Relaxed structures: TlGaPAs

A uniaxial stress strained TlGaPAs along [0001]. Positive strain is tensile. Indices refer to the conventional cell of the ordered crystal (P3m1). The atoms and the rest of the lattice relaxed, so that the only stress is the imposed one.

TlGaPAs (P3m1), -2% uniaxial strain along [0001], relaxed in PBEsol (VASP):
{"group": "P3m1", "cell": {"a": 4.115, "c": 6.698}, "sites": [["As", "1c", "2/3", "1/3", 0.3525], ["Ga", "1c", "2/3", "1/3", 0.9895], ["P", "1a", 0, 0, 0.8945], ["Tl", "1a", 0, 0, 0.5115]]}

TlGaPAs (P3m1), -1% uniaxial strain along [0001], relaxed in PBEsol (VASP):
{"group": "P3m1", "cell": {"a": 4.105, "c": 6.766}, "sites": [["As", "1c", "2/3", "1/3", 0.3515], ["Ga", "1c", "2/3", "1/3", 0.9906], ["P", "1a", 0, 0, 0.8934], ["Tl", "1a", 0, 0, 0.5125]]}

TlGaPAs (P3m1), +1% uniaxial strain along [0001], relaxed in PBEsol (VASP):
{"group": "P3m1", "cell": {"a": 4.086, "c": 6.903}, "sites": [["As", "1c", "2/3", "1/3", 0.3498], ["Ga", "1c", "2/3", "1/3", 0.9925], ["P", "1a", 0, 0, 0.8914], ["Tl", "1a", 0, 0, 0.5144]]}

TlGaPAs (P3m1), +2% uniaxial strain along [0001], relaxed in PBEsol (VASP):
{"group": "P3m1", "cell": {"a": 4.077, "c": 6.971}, "sites": [["As", "1c", "2/3", "1/3", 0.349], ["Ga", "1c", "2/3", "1/3", 0.9933], ["P", "1a", 0, 0, 0.8905], ["Tl", "1a", 0, 0, 0.5152]]}

TlGaPAs (P3m1), +2% uniaxial strain along [0001], other dimensions held, relaxed in PBEsol (VASP):
{"group": "P3m1", "cell": {"a": 4.095, "c": 6.971}, "sites": [["As", "1c", "2/3", "1/3", 0.3496], ["Ga", "1c", "2/3", "1/3", 0.9932], ["P", "1a", 0, 0, 0.8907], ["Tl", "1a", 0, 0, 0.5145]]}
